Relaxed structures: TiNb2Ga2

The outermost plane of Ga on both faces of a (100) film of TiNb2Ga2 was replaced by Al, Ge or In. The film has 20 atoms in its cell. They relaxed, at the in-plane lattice that an earlier step gave it.

A (100) film of TiNb2Ga2, about 14 Å thick (on the ordered crystal's own axes), relaxed in PBEsol:
20
Lattice="6.8239 0 0 0 3.4906 0 0 0 25.6041" pbc="T T F"
Ga 0.752 0 6.616
Nb 5.467 1.745 6.719
Ti 3.51 0 7.742
Ga 6.034 0 8.618
Nb 1.247 1.745 8.751
Nb 4.601 1.745 9.89
Ga 2.527 0 10.221
Ti 0.027 0 11.125
Ga 4.302 0 11.951
Nb 2.239 1.745 12.27
Nb 5.651 1.745 13.334
Ga 0.891 0 13.653
Ti 3.439 0 14.48
Ga 5.939 0 15.384
Nb 1.189 1.745 15.714
Nb 4.659 1.745 16.853
Ga 2.622 0 16.986
Ti 0.098 0 17.862
Nb 2.055 1.745 18.885
Ga 4.164 0 18.988

A (100) film of TiNb2Ga2, about 14 Å thick (on the ordered crystal's own axes), relaxed in r2SCAN:
20
Lattice="6.8239 0 0 0 3.4906 0 0 0 25.6041" pbc="T T F"
Ga 0.761 0 6.563
Nb 5.485 1.745 6.636
Ti 3.507 0 7.698
Ga 6.032 0 8.561
Nb 1.251 1.745 8.698
Nb 4.608 1.745 9.866
Ga 2.525 0 10.196
Ti 0.017 0 11.104
Ga 4.293 0 11.943
Nb 2.229 1.745 12.261
Nb 5.64 1.745 13.343
Ga 0.881 0 13.661
Ti 3.429 0 14.5
Ga 5.937 0 15.408
Nb 1.196 1.745 15.738
Nb 4.663 1.745 16.906
Ga 2.62 0 17.043
Ti 0.095 0 17.906
Ga 4.173 0 19.041
Nb 2.073 1.745 18.968

A (100) film of TiNb2Ga2, about 14 Å thick (on the ordered crystal's own axes), with Al for the outermost Ga, spin-polarized, relaxed in PBEsol:
20
Lattice="6.8239 0 0 0 3.4906 0 0 0 25.3731" pbc="T T F"
Al 0.733 0 6.47
Nb 5.398 1.745 6.593
Ti 3.527 0 7.645
Ga 6.054 0 8.488
Nb 1.263 1.745 8.619
Nb 4.618 1.745 9.778
Ga 2.532 0 10.107
Ti 0.029 0 11.005
Ga 4.307 0 11.839
Nb 2.246 1.745 12.154
Nb 5.658 1.745 13.219
Ga 0.895 0 13.535
Ti 3.441 0 14.368
Ga 5.944 0 15.266
Nb 1.206 1.745 15.595
Nb 4.675 1.745 16.754
Ga 2.642 0 16.885
Ti 0.115 0 17.728
Nb 1.986 1.745 18.78
Al 4.145 0 18.903

A (100) film of TiNb2Ga2, about 14 Å thick (on the ordered crystal's own axes), with Al for the outermost Ga, spin-polarized, relaxed in r2SCAN (doubtful):
20
Lattice="6.8239 0 0 0 3.4906 0 0 0 25.3731" pbc="T T F"
Al 0.754 0 6.419
Nb 5.419 1.745 6.519
Ti 3.528 0 7.59
Ga 6.055 0 8.44
Nb 1.261 1.745 8.566
Nb 4.622 1.745 9.751
Ga 2.527 0 10.078
Ti 0.017 0 10.987
Ga 4.295 0 11.828
Nb 2.231 1.745 12.142
Nb 5.643 1.745 13.231
Ga 0.883 0 13.545
Ti 3.429 0 14.386
Ga 5.939 0 15.295
Nb 1.21 1.745 15.622
Nb 4.673 1.745 16.807
Ga 2.643 0 16.933
Ti 0.116 0 17.783
Nb 2.007 1.745 18.854
Al 4.166 0 18.954

A (100) film of TiNb2Ga2, about 14 Å thick (on the ordered crystal's own axes), with Ge for the outermost Ga, spin-polarized, relaxed in PBEsol:
20
Lattice="6.8239 0 0 0 3.4906 0 0 0 25.3731" pbc="T T F"
Ge 0.795 0 6.573
Nb 5.55 1.745 6.62
Ti 3.475 0 7.596
Ga 6.014 0 8.525
Nb 1.218 1.745 8.665
Nb 4.583 1.745 9.763
Ga 2.524 0 10.105
Ti 0.016 0 11.015
Ga 4.298 0 11.833
Nb 2.233 1.745 12.155
Nb 5.645 1.745 13.218
Ga 0.886 0 13.54
Ti 3.428 0 14.358
Ga 5.936 0 15.268
Nb 1.171 1.745 15.61
Nb 4.63 1.745 16.708
Ga 2.602 0 16.848
Ti 0.064 0 17.778
Ge 4.207 0 18.8
Nb 2.138 1.745 18.753

A (100) film of TiNb2Ga2, about 14 Å thick (on the ordered crystal's own axes), with Ge for the outermost Ga, spin-polarized, relaxed in r2SCAN (doubtful):
20
Lattice="6.8239 0 0 0 3.4906 0 0 0 25.3731" pbc="T T F"
Ge 0.829 0 6.517
Nb 5.569 1.745 6.548
Ti 3.465 0 7.539
Ga 6.012 0 8.469
Nb 1.208 1.745 8.629
Nb 4.591 1.745 9.738
Ga 2.523 0 10.081
Ti 0.003 0 10.995
Ga 4.287 0 11.826
Nb 2.221 1.745 12.145
Nb 5.633 1.745 13.229
Ga 0.875 0 13.547
Ti 3.415 0 14.378
Ga 5.935 0 15.292
Nb 1.179 1.745 15.635
Nb 4.62 1.745 16.744
Ga 2.6 0 16.904
Ti 0.053 0 17.834
Nb 2.157 1.745 18.825
Ge 4.241 0 18.856

A (100) film of TiNb2Ga2, about 14 Å thick (on the ordered crystal's own axes), with In for the outermost Ga, spin-polarized, relaxed in PBEsol:
20
Lattice="6.8239 0 0 0 3.4906 0 0 0 25.3731" pbc="T T F"
In 0.808 0 6.196
Nb 5.279 1.745 6.607
Ti 3.498 0 7.665
Ga 6.054 0 8.45
Nb 1.252 1.745 8.688
Nb 4.631 1.745 9.781
Ga 2.554 0 10.125
Ti 0.042 0 10.979
Ga 4.325 0 11.85
Nb 2.267 1.745 12.156
Nb 5.679 1.745 13.217
Ga 0.913 0 13.523
Ti 3.454 0 14.394
Ga 5.965 0 15.248
Nb 1.219 1.745 15.592
Nb 4.664 1.745 16.685
Ga 2.642 0 16.923
Ti 0.086 0 17.708
Nb 1.867 1.745 18.766
In 4.22 0 19.177

A (100) film of TiNb2Ga2, about 14 Å thick (on the ordered crystal's own axes), with In for the outermost Ga, spin-polarized, relaxed in r2SCAN (doubtful):
20
Lattice="6.8239 0 0 0 3.4906 0 0 0 25.3731" pbc="T T F"
In 0.837 0 6.144
Nb 5.307 1.745 6.524
Ti 3.516 0 7.626
Ga 6.059 0 8.408
Nb 1.252 1.745 8.614
Nb 4.631 1.745 9.756
Ga 2.539 0 10.094
Ti 0.02 0 10.968
Ga 4.304 0 11.839
Nb 2.242 1.745 12.142
Nb 5.654 1.745 13.231
Ga 0.892 0 13.534
Ti 3.432 0 14.405
Ga 5.951 0 15.279
Nb 1.219 1.745 15.618
Nb 4.664 1.745 16.759
Ga 2.647 0 16.965
Ti 0.104 0 17.747
Nb 1.895 1.745 18.849
In 4.249 0 19.23
